Relaxed structures: MgHg5S3Te3

In MgHg5S3Te3, every Hg atom was replaced by Cu or Cd. Each began in the structure of MgHg5S3Te3, and the atoms and the lattice relaxed within its symmetry.

MgHg5S3Te3 (P3m1), relaxed in MS2 (VASP):
{"group": "P3m1", "cell": {"a": 4.392, "c": 21.472}, "sites": [["Hg", "1b", "1/3", "2/3", 0.3388], ["Hg", "1b", "1/3", "2/3", 0.6753], ["Hg", "1c", "2/3", "1/3", 0.1574], ["Hg", "1c", "2/3", "1/3", 0.4933], ["Hg", "1c", "2/3", "1/3", 0.8308], ["Mg", "1b", "1/3", "2/3", 0.0092], ["S", "1b", "1/3", "2/3", 0.1223], ["S", "1b", "1/3", "2/3", 0.4577], ["S", "1b", "1/3", "2/3", 0.7939], ["Te", "1c", "2/3", "1/3", 0.2874], ["Te", "1c", "2/3", "1/3", 0.6235], ["Te", "1c", "2/3", "1/3", 0.9603]]}

MgCd5S3Te3 (P3m1), relaxed in MS2 (VASP):
{"group": "P3m1", "cell": {"a": 4.373, "c": 21.412}, "sites": [["Cd", "1b", "1/3", "2/3", 0.3404], ["Cd", "1b", "1/3", "2/3", 0.6762], ["Cd", "1c", "2/3", "1/3", 0.1561], ["Cd", "1c", "2/3", "1/3", 0.4922], ["Cd", "1c", "2/3", "1/3", 0.8282], ["Mg", "1b", "1/3", "2/3", 0.0092], ["S", "1b", "1/3", "2/3", 0.1228], ["S", "1b", "1/3", "2/3", 0.459], ["S", "1b", "1/3", "2/3", 0.7948], ["Te", "1c", "2/3", "1/3", 0.2877], ["Te", "1c", "2/3", "1/3", 0.6237], ["Te", "1c", "2/3", "1/3", 0.9597]]}

MgCd5S3Te3 (P3m1), held on the lattice of MgHg5S3Te3, relaxed in r2SCAN (VASP):
{"group": "P3m1", "cell": {"a": 4.41, "c": 21.63}, "sites": [["Cd", "1b", "1/3", "2/3", 0.3406], ["Cd", "1b", "1/3", "2/3", 0.6769], ["Cd", "1c", "2/3", "1/3", 0.1557], ["Cd", "1c", "2/3", "1/3", 0.4918], ["Cd", "1c", "2/3", "1/3", 0.8283], ["Mg", "1b", "1/3", "2/3", 0.009], ["S", "1b", "1/3", "2/3", 0.1223], ["S", "1b", "1/3", "2/3", 0.4587], ["S", "1b", "1/3", "2/3", 0.795], ["Te", "1c", "2/3", "1/3", 0.2875], ["Te", "1c", "2/3", "1/3", 0.6238], ["Te", "1c", "2/3", "1/3", 0.9602]]}

MgCd5S3Te3 (P3m1), held on the lattice of MgHg5S3Te3, relaxed in PBEsol (VASP):
{"group": "P3m1", "cell": {"a": 4.371, "c": 21.475}, "sites": [["Cd", "1b", "1/3", "2/3", 0.3411], ["Cd", "1b", "1/3", "2/3", 0.6768], ["Cd", "1c", "2/3", "1/3", 0.1561], ["Cd", "1c", "2/3", "1/3", 0.4915], ["Cd", "1c", "2/3", "1/3", 0.8275], ["Mg", "1b", "1/3", "2/3", 0.0095], ["S", "1b", "1/3", "2/3", 0.1236], ["S", "1b", "1/3", "2/3", 0.459], ["S", "1b", "1/3", "2/3", 0.7945], ["Te", "1c", "2/3", "1/3", 0.2879], ["Te", "1c", "2/3", "1/3", 0.6234], ["Te", "1c", "2/3", "1/3", 0.959]]}
